Relaxed structures: K2Sb2Al2O7

Shear strain was applied to K2Sb2Al2O7 between [1-100] and [0001]. The strain is the decrease of the right angle between them, in hundredths of a radian. Only the atoms relaxed in the strained cells.

K2Sb2Al2O7 (P-3m1), relaxed in r2SCAN+D3(BJ)-ATM (our DFT code):
{"group": "P-3m1", "cell": {"a": 5.642, "c": 7.966}, "sites": [["Al", "2c", 0, 0, 0.2149], ["K", "2d", "1/3", "2/3", 0.4076], ["O", "1a", 0, 0, 0], ["O", "6i", 0.1689, 0.3378, 0.7067], ["Sb", "2d", "1/3", "2/3", 0.8445]]}

K2Sb2Al2O7 (P-3m1), relaxed in PBE+D3 (CP2K):
{"group": "P-3m1", "cell": {"a": 5.722, "c": 8.186}, "sites": [["Al", "2c", 0, 0, 0.2111], ["K", "2d", "1/3", "2/3", 0.4144], ["O", "1a", 0, 0, 0], ["O", "6i", 0.1671, 0.3343, 0.7089], ["Sb", "2d", "1/3", "2/3", 0.8479]]}

K2Sb2Al2O7 (P-3m1), +1.2% shear strain between [1-100] and [0001], relaxed in PBEsol (VASP):
{"group": "C2/m", "cell": {"a": 9.797, "b": 5.656, "c": 8.071, "beta": 90.69}, "sites": [["Al", "4i", 0.0004, 0, 0.7867], ["K", "4i", 0.1665, 0.5, 0.4098], ["O", "2a", 0, 0, 0], ["O", "4i", 0.1688, 0, 0.294], ["O", "8j", 0.0844, 0.253, 0.7077], ["Sb", "4i", 0.1685, 0.5, 0.8451]]}

K2Sb2Al2O7 (P-3m1), +1.2% shear strain between [1-100] and [0001], relaxed in r2SCAN+D3(BJ)-ATM (our DFT code):
{"group": "C2/m", "cell": {"a": 9.772, "b": 5.642, "c": 7.966, "beta": 90.69}, "sites": [["Al", "4i", 0.0001, 0, 0.7851], ["K", "4i", 0.1667, 0.5, 0.4076], ["O", "2a", 0, 0, 0], ["O", "4i", 0.1694, 0, 0.2941], ["O", "8j", 0.0842, 0.2532, 0.7072], ["Sb", "4i", 0.168, 0.5, 0.8445]]}

K2Sb2Al2O7 (P-3m1), +1.2% shear strain between [1-100] and [0001], relaxed in PBE+D3 (CP2K):
{"group": "C2/m", "cell": {"a": 9.911, "b": 5.722, "c": 8.186, "beta": 90.69}, "sites": [["Al", "4i", 0.0001, 0, 0.7889], ["K", "4i", 0.1667, 0.5, 0.4143], ["O", "2a", 0, 0, 0], ["O", "4i", 0.1675, 0, 0.2921], ["O", "8j", 0.0833, 0.2506, 0.7095], ["Sb", "4i", 0.1681, 0.5, 0.8479]]}

K2Sb2Al2O7 (P-3m1), +2.4% shear strain between [1-100] and [0001], relaxed in PBEsol (VASP):
{"group": "C2/m", "cell": {"a": 9.797, "b": 5.656, "c": 8.071, "beta": 91.38}, "sites": [["Al", "4i", 0.0008, 0, 0.7867], ["K", "4i", 0.1662, 0.5, 0.4097], ["O", "2a", 0, 0, 0], ["O", "4i", 0.169, 0, 0.2951], ["O", "8j", 0.0845, 0.2528, 0.7083], ["Sb", "4i", 0.1704, 0.5, 0.8451]]}

K2Sb2Al2O7 (P-3m1), +2.4% shear strain between [1-100] and [0001], relaxed in r2SCAN+D3(BJ)-ATM (our DFT code):
{"group": "C2/m", "cell": {"a": 9.773, "b": 5.642, "c": 7.966, "beta": 91.38}, "sites": [["Al", "4i", 0.0002, 0, 0.7851], ["K", "4i", 0.1667, 0.5, 0.4074], ["O", "2a", 0, 0, 0], ["O", "4i", 0.1698, 0, 0.295], ["O", "8j", 0.0839, 0.253, 0.7076], ["Sb", "4i", 0.1693, 0.5, 0.8446]]}

K2Sb2Al2O7 (P-3m1), +2.4% shear strain between [1-100] and [0001], relaxed in PBE+D3 (CP2K):
{"group": "C2/m", "cell": {"a": 9.912, "b": 5.722, "c": 8.187, "beta": 91.38}, "sites": [["Al", "4i", 0.0001, 0, 0.789], ["K", "4i", 0.1666, 0.5, 0.4142], ["O", "2a", 0, 0, 0], ["O", "4i", 0.1681, 0, 0.2929], ["O", "8j", 0.0829, 0.2504, 0.7101], ["Sb", "4i", 0.1694, 0.5, 0.8481]]}

K2Sb2Al2O7 (P-3m1), +3.6% shear strain between [1-100] and [0001], relaxed in PBEsol (VASP):
{"group": "C2/m", "cell": {"a": 9.798, "b": 5.656, "c": 8.072, "beta": 92.06}, "sites": [["Al", "4i", 0.0014, 0, 0.7868], ["K", "4i", 0.1659, 0.5, 0.4094], ["O", "2a", 0, 0, 0], ["O", "4i", 0.1689, 0, 0.2962], ["O", "8j", 0.0848, 0.2527, 0.709], ["Sb", "4i", 0.1724, 0.5, 0.8452]]}

K2Sb2Al2O7 (P-3m1), +3.6% shear strain between [1-100] and [0001], relaxed in r2SCAN+D3(BJ)-ATM (our DFT code):
{"group": "C2/m", "cell": {"a": 9.774, "b": 5.642, "c": 7.967, "beta": 92.06}, "sites": [["Al", "4i", 0.0004, 0, 0.7852], ["K", "4i", 0.1666, 0.5, 0.4072], ["O", "2a", 0, 0, 0], ["O", "4i", 0.1702, 0, 0.2958], ["O", "8j", 0.0838, 0.2528, 0.7081], ["Sb", "4i", 0.1707, 0.5, 0.8446]]}

K2Sb2Al2O7 (P-3m1), +3.6% shear strain between [1-100] and [0001], relaxed in PBE+D3 (CP2K):
{"group": "C2/m", "cell": {"a": 9.913, "b": 5.722, "c": 8.187, "beta": 92.06}, "sites": [["Al", "4i", 0.0001, 0, 0.789], ["K", "4i", 0.1666, 0.5, 0.414], ["O", "2a", 0, 0, 0], ["O", "4i", 0.1688, 0, 0.2936], ["O", "8j", 0.0824, 0.2503, 0.7107], ["Sb", "4i", 0.1706, 0.5, 0.8482]]}
